Relaxed structures: FeCo6Pd

In FeCo6Pd, every Co atom was replaced by Mn, Rh or Pt. Each began in the structure of FeCo6Pd, and the atoms and the lattice relaxed within its symmetry.

FePt6Pd (Pmm2), held on the lattice of FeCo6Pd, spin-polarized, relaxed in PBEsol:
{"group": "Pmm2", "cell": {"a": 2.525, "b": 8.106, "c": 4.346}, "sites": [["Fe", "1b", 0, 0.5, 0.3338], ["Pd", "1d", 0.5, 0.5, 0.8236], ["Pt", "1a", 0, 0, 0.3315], ["Pt", "1c", 0.5, 0, 0.8356], ["Pt", "2g", 0, 0.2563, 0.6663], ["Pt", "2h", 0.5, 0.2641, 0.1715]]}
